Relaxed structures: In4AlN2As3

In In4AlN2As3, every As atom was replaced by P or Sb. Each began in the structure of In4AlN2As3, and the atoms and the lattice relaxed within its symmetry.

In4AlN2As3 (R3m), relaxed in MS1 (VASP):
{"group": "R3m", "cell": {"a": 3.941, "c": 48.937}, "sites": [["Al", "3a", 0, 0, 0.1592], ["As", "3a", 0, 0, 0.3972], ["As", "3a", 0, 0, 0.5966], ["As", "3a", 0, 0, 0.8077], ["In", "3a", 0, 0, 0.3429], ["In", "3a", 0, 0, 0.5428], ["In", "3a", 0, 0, 0.7543], ["In", "3a", 0, 0, 0.9537], ["N", "3a", 0, 0, 0.1974], ["N", "3a", 0, 0, 0.9981]]}

In4AlN2As3 (R3m), relaxed in r2SCAN+SOC (our DFT code):
{"group": "R3m", "cell": {"a": 3.925, "c": 48.767}, "sites": [["Al", "3a", 0, 0, 0.1593], ["As", "3a", 0, 0, 0.397], ["As", "3a", 0, 0, 0.5967], ["As", "3a", 0, 0, 0.8076], ["In", "3a", 0, 0, 0.3429], ["In", "3a", 0, 0, 0.5429], ["In", "3a", 0, 0, 0.7542], ["In", "3a", 0, 0, 0.9538], ["N", "3a", 0, 0, 0.1975], ["N", "3a", 0, 0, 0.9981]]}

In4AlN2As3 (R3m), relaxed in HISS (our DFT code):
{"group": "R3m", "cell": {"a": 3.898, "c": 48.286}, "sites": [["Al", "3a", 0, 0, 0.8407], ["As", "3a", 0, 0, 0.1926], ["As", "3a", 0, 0, 0.4032], ["As", "3a", 0, 0, 0.603], ["In", "3a", 0, 0, 0.0464], ["In", "3a", 0, 0, 0.2461], ["In", "3a", 0, 0, 0.4568], ["In", "3a", 0, 0, 0.6569], ["N", "3a", 0, 0, 0.0021], ["N", "3a", 0, 0, 0.8023]]}

In4AlN2As3 (R3m), relaxed in HSE06 (our DFT code):
{"group": "R3m", "cell": {"a": 3.922, "c": 48.691}, "sites": [["Al", "3a", 0, 0, 0.8406], ["As", "3a", 0, 0, 0.1924], ["As", "3a", 0, 0, 0.4033], ["As", "3a", 0, 0, 0.603], ["In", "3a", 0, 0, 0.0463], ["In", "3a", 0, 0, 0.2459], ["In", "3a", 0, 0, 0.4571], ["In", "3a", 0, 0, 0.657], ["N", "3a", 0, 0, 0.002], ["N", "3a", 0, 0, 0.8024]]}

In4AlN2As3 (R3m), relaxed in LDA (CP2K):
{"group": "R3m", "cell": {"a": 3.88, "c": 48.499}, "sites": [["Al", "3a", 0, 0, 0.8407], ["As", "3a", 0, 0, 0.1923], ["As", "3a", 0, 0, 0.4036], ["As", "3a", 0, 0, 0.6031], ["In", "3a", 0, 0, 0.0461], ["In", "3a", 0, 0, 0.2455], ["In", "3a", 0, 0, 0.4573], ["In", "3a", 0, 0, 0.6573], ["N", "3a", 0, 0, 0.0018], ["N", "3a", 0, 0, 0.8024]]}

In4AlN2P3 (R3m), relaxed in PBEsol (our DFT code):
{"group": "R3m", "cell": {"a": 3.831, "c": 47.409}, "sites": [["Al", "3a", 0, 0, 0.1579], ["In", "3a", 0, 0, 0.3442], ["In", "3a", 0, 0, 0.5435], ["In", "3a", 0, 0, 0.7539], ["In", "3a", 0, 0, 0.9529], ["N", "3a", 0, 0, 0.1974], ["N", "3a", 0, 0, 0.9985], ["P", "3a", 0, 0, 0.3978], ["P", "3a", 0, 0, 0.5969], ["P", "3a", 0, 0, 0.807]]}

In4AlN2P3 (R3m), relaxed in r2SCAN+SOC (our DFT code):
{"group": "R3m", "cell": {"a": 3.849, "c": 47.457}, "sites": [["Al", "3a", 0, 0, 0.1578], ["In", "3a", 0, 0, 0.3443], ["In", "3a", 0, 0, 0.5436], ["In", "3a", 0, 0, 0.7538], ["In", "3a", 0, 0, 0.9528], ["N", "3a", 0, 0, 0.1972], ["N", "3a", 0, 0, 0.9984], ["P", "3a", 0, 0, 0.3979], ["P", "3a", 0, 0, 0.597], ["P", "3a", 0, 0, 0.8071]]}

In4AlN2P3 (R3m), relaxed in HSE06 (our DFT code):
{"group": "R3m", "cell": {"a": 3.843, "c": 47.364}, "sites": [["Al", "3a", 0, 0, 0.1579], ["In", "3a", 0, 0, 0.3444], ["In", "3a", 0, 0, 0.5436], ["In", "3a", 0, 0, 0.7537], ["In", "3a", 0, 0, 0.9527], ["N", "3a", 0, 0, 0.1973], ["N", "3a", 0, 0, 0.9983], ["P", "3a", 0, 0, 0.3979], ["P", "3a", 0, 0, 0.597], ["P", "3a", 0, 0, 0.8071]]}

In4AlN2P3 (R3m), relaxed in LDA (CP2K):
{"group": "R3m", "cell": {"a": 3.806, "c": 47.124}, "sites": [["Al", "3a", 0, 0, 0.8422], ["In", "3a", 0, 0, 0.0471], ["In", "3a", 0, 0, 0.246], ["In", "3a", 0, 0, 0.4565], ["In", "3a", 0, 0, 0.6558], ["N", "3a", 0, 0, 0.0015], ["N", "3a", 0, 0, 0.8027], ["P", "3a", 0, 0, 0.1929], ["P", "3a", 0, 0, 0.4032], ["P", "3a", 0, 0, 0.6022]]}

In4AlN2Sb3 (R3m), relaxed in r2SCAN (our DFT code):
{"group": "R3m", "cell": {"a": 4.095, "c": 52.161}, "sites": [["Al", "3a", 0, 0, 0.1626], ["In", "3a", 0, 0, 0.34], ["In", "3a", 0, 0, 0.5414], ["In", "3a", 0, 0, 0.7549], ["In", "3a", 0, 0, 0.9562], ["N", "3a", 0, 0, 0.1982], ["N", "3a", 0, 0, 0.9974], ["Sb", "3a", 0, 0, 0.3951], ["Sb", "3a", 0, 0, 0.5961], ["Sb", "3a", 0, 0, 0.808]]}

In4AlN2Sb3 (R3m), relaxed in PBEsol (our DFT code):
{"group": "R3m", "cell": {"a": 4.047, "c": 52.449}, "sites": [["Al", "3a", 0, 0, 0.1631], ["In", "3a", 0, 0, 0.3396], ["In", "3a", 0, 0, 0.5412], ["In", "3a", 0, 0, 0.7552], ["In", "3a", 0, 0, 0.9566], ["N", "3a", 0, 0, 0.1986], ["N", "3a", 0, 0, 0.9975], ["Sb", "3a", 0, 0, 0.3947], ["Sb", "3a", 0, 0, 0.5957], ["Sb", "3a", 0, 0, 0.8078]]}

In4AlN2Sb3 (R3m), relaxed in MS1 (VASP):
{"group": "R3m", "cell": {"a": 4.1, "c": 52.217}, "sites": [["Al", "3a", 0, 0, 0.8374], ["In", "3a", 0, 0, 0.0438], ["In", "3a", 0, 0, 0.245], ["In", "3a", 0, 0, 0.4589], ["In", "3a", 0, 0, 0.66], ["N", "3a", 0, 0, 0.0024], ["N", "3a", 0, 0, 0.8017], ["Sb", "3a", 0, 0, 0.1921], ["Sb", "3a", 0, 0, 0.404], ["Sb", "3a", 0, 0, 0.6047]]}

In4AlN2Sb3 (R3m), relaxed in r2SCAN+SOC (our DFT code):
{"group": "R3m", "cell": {"a": 4.092, "c": 52.205}, "sites": [["Al", "3a", 0, 0, 0.1627], ["In", "3a", 0, 0, 0.3399], ["In", "3a", 0, 0, 0.5414], ["In", "3a", 0, 0, 0.7549], ["In", "3a", 0, 0, 0.9562], ["N", "3a", 0, 0, 0.1983], ["N", "3a", 0, 0, 0.9974], ["Sb", "3a", 0, 0, 0.3951], ["Sb", "3a", 0, 0, 0.5961], ["Sb", "3a", 0, 0, 0.808]]}

In4AlN2Sb3 (R3m), relaxed in HISS (our DFT code):
{"group": "R3m", "cell": {"a": 4.062, "c": 51.644}, "sites": [["Al", "3a", 0, 0, 0.8375], ["In", "3a", 0, 0, 0.0439], ["In", "3a", 0, 0, 0.2452], ["In", "3a", 0, 0, 0.4585], ["In", "3a", 0, 0, 0.6597], ["N", "3a", 0, 0, 0.0028], ["N", "3a", 0, 0, 0.8017], ["Sb", "3a", 0, 0, 0.1921], ["Sb", "3a", 0, 0, 0.4039], ["Sb", "3a", 0, 0, 0.6048]]}

In4AlN2Sb3 (R3m), relaxed in HSE06 (our DFT code):
{"group": "R3m", "cell": {"a": 4.086, "c": 52.002}, "sites": [["Al", "3a", 0, 0, 0.8374], ["In", "3a", 0, 0, 0.0439], ["In", "3a", 0, 0, 0.2451], ["In", "3a", 0, 0, 0.4586], ["In", "3a", 0, 0, 0.6599], ["N", "3a", 0, 0, 0.0028], ["N", "3a", 0, 0, 0.8017], ["Sb", "3a", 0, 0, 0.1919], ["Sb", "3a", 0, 0, 0.4039], ["Sb", "3a", 0, 0, 0.6048]]}

In4AlN2Sb3 (R3m), relaxed in LDA (CP2K):
{"group": "R3m", "cell": {"a": 4.027, "c": 51.861}, "sites": [["Al", "3a", 0, 0, 0.1628], ["In", "3a", 0, 0, 0.3397], ["In", "3a", 0, 0, 0.5412], ["In", "3a", 0, 0, 0.7552], ["In", "3a", 0, 0, 0.9564], ["N", "3a", 0, 0, 0.1984], ["N", "3a", 0, 0, 0.9976], ["Sb", "3a", 0, 0, 0.3949], ["Sb", "3a", 0, 0, 0.5958], ["Sb", "3a", 0, 0, 0.808]]}

In4AlN2Sb3 (R3m), held on the lattice of In4AlN2As3, relaxed in r2SCAN (our DFT code):
{"group": "R3m", "cell": {"a": 3.925, "c": 48.782}, "sites": [["Al", "3a", 0, 0, 0.8371], ["In", "3a", 0, 0, 0.0437], ["In", "3a", 0, 0, 0.2455], ["In", "3a", 0, 0, 0.4593], ["In", "3a", 0, 0, 0.661], ["N", "3a", 0, 0, 0.0008], ["N", "3a", 0, 0, 0.7999], ["Sb", "3a", 0, 0, 0.192], ["Sb", "3a", 0, 0, 0.4046], ["Sb", "3a", 0, 0, 0.606]]}

In4AlN2Sb3 (R3m), held on the lattice of In4AlN2As3, relaxed in PBEsol (our DFT code):
{"group": "R3m", "cell": {"a": 3.905, "c": 48.815}, "sites": [["Al", "3a", 0, 0, 0.8367], ["In", "3a", 0, 0, 0.0435], ["In", "3a", 0, 0, 0.2453], ["In", "3a", 0, 0, 0.4597], ["In", "3a", 0, 0, 0.6615], ["N", "3a", 0, 0, 0.0006], ["N", "3a", 0, 0, 0.7994], ["Sb", "3a", 0, 0, 0.192], ["Sb", "3a", 0, 0, 0.4049], ["Sb", "3a", 0, 0, 0.6065]]}

In4AlN2Sb3 (R3m), held on the lattice of In4AlN2As3, relaxed in r2SCAN+SOC (our DFT code):
{"group": "R3m", "cell": {"a": 3.925, "c": 48.771}, "sites": [["Al", "3a", 0, 0, 0.1629], ["In", "3a", 0, 0, 0.339], ["In", "3a", 0, 0, 0.5407], ["In", "3a", 0, 0, 0.7545], ["In", "3a", 0, 0, 0.9563], ["N", "3a", 0, 0, 0.2001], ["N", "3a", 0, 0, 0.9992], ["Sb", "3a", 0, 0, 0.394], ["Sb", "3a", 0, 0, 0.5954], ["Sb", "3a", 0, 0, 0.808]]}

In4AlN2Sb3 (R3m), held on the lattice of In4AlN2As3, relaxed in HSE06 (our DFT code):
{"group": "R3m", "cell": {"a": 3.922, "c": 48.692}, "sites": [["Al", "3a", 0, 0, 0.8371], ["In", "3a", 0, 0, 0.0438], ["In", "3a", 0, 0, 0.2454], ["In", "3a", 0, 0, 0.4594], ["In", "3a", 0, 0, 0.6609], ["N", "3a", 0, 0, 0.001], ["N", "3a", 0, 0, 0.7999], ["Sb", "3a", 0, 0, 0.1919], ["Sb", "3a", 0, 0, 0.4046], ["Sb", "3a", 0, 0, 0.6059]]}

In4AlN2Sb3 (R3m), held on the lattice of In4AlN2As3, relaxed in LDA (CP2K):
{"group": "R3m", "cell": {"a": 3.88, "c": 48.491}, "sites": [["Al", "3a", 0, 0, 0.163], ["In", "3a", 0, 0, 0.3388], ["In", "3a", 0, 0, 0.5404], ["In", "3a", 0, 0, 0.7548], ["In", "3a", 0, 0, 0.9563], ["N", "3a", 0, 0, 0.2002], ["N", "3a", 0, 0, 0.9994], ["Sb", "3a", 0, 0, 0.3938], ["Sb", "3a", 0, 0, 0.5951], ["Sb", "3a", 0, 0, 0.8082]]}
